Computed properties of RuPdPt6Ge4 (Pm)

RuPdPt6Ge4 was derived from PdPt3Ge2 (Pmc21) by replacing 50% of the Pd by Ni in an ordered pattern, then replacing Ni by Ru.

Method
Our DFT code relaxed the cell in PBEsol, with our DFT code's soft PAW datasets, plane waves to 420 eV, Gaussian smearing of 0.1 eV. That geometry also served for the hybrid HSE06 (our DFT code). A copy was also relaxed with the machine-learned potential SevenNet-0 and optPBE-vdW (VASP).

Computing times, on virtual CPUs of a shared AMD EPYC server
Method | k-points | One run
PBEsol (our DFT code) | 9×4×4 | 2 min on 1 CPU
optPBE-vdW (VASP) | 9×4×4 | not given
r2SCAN (VASP) | 9×4×4 | not given
HSE06 (our DFT code) | 9×4×4 | 3.6 min on 6 CPUs
SevenNet-0 | n/a | under 1 s on 1 CPU
One run is the wall time to compute the 12-atom cell from scratch, at fixed geometry with those k-points, plus any analysis of its bands, orbitals and charges, which differs between methods.

The cell's proportions changed by 35% as it relaxed. HSE06 tends to make a metal's bands too wide and its moments too large, so a GGA is often nearer to measurement. optPBE-vdW is a nonlocal van der Waals functional whose exchange was fitted to molecular dimers. The density of states is a broadened average over interpolated bands, and can be 20% or more from the value at the Fermi level itself.

Structure
The crystal is monoclinic (Pm). Its primitive cell in POSCAR format:
RuPdPt6Ge4
1.0
3.9704 0 0
0 7.6689 0.0518
0 0.0447 5.8813
Ge Ru Pd Pt
4 1 1 6
Direct
0 0.357 0.1889
0 0.6358 0.6835
0.5 0.1327 0.7484
0.5 0.8744 0.2143
0 0.0638 0.0083
0 0.9338 0.4919
0 0.32 0.6161
0 0.6748 0.1055
0.5 0.1814 0.3257
0.5 0.8171 0.8024
0.5 0.4284 0.9274
0.5 0.5808 0.4223

Properties
Property | Method and value
Formation energy (eV/atom) | PBEsol gives −0.362, SevenNet-0 gives −0.391
Volume per atom (Å³) | PBEsol gives 14.92, SevenNet-0 gives 15.64, optPBE-vdW gives 15.87
Bulk modulus (GPa) | SevenNet-0 gives 163
Density of states within 0.4 eV of E_F (states/eV per atom) | PBEsol gives 0.32, HSE06 gives 0.22, optPBE-vdW gives 0.36

It has no band gap in PBEsol, and the states at the Fermi level are mainly Pt d and Ru d. It has none in HSE06 either.

Stability
At 0 K, SevenNet-0 finds a vibration that is very soft or unstable.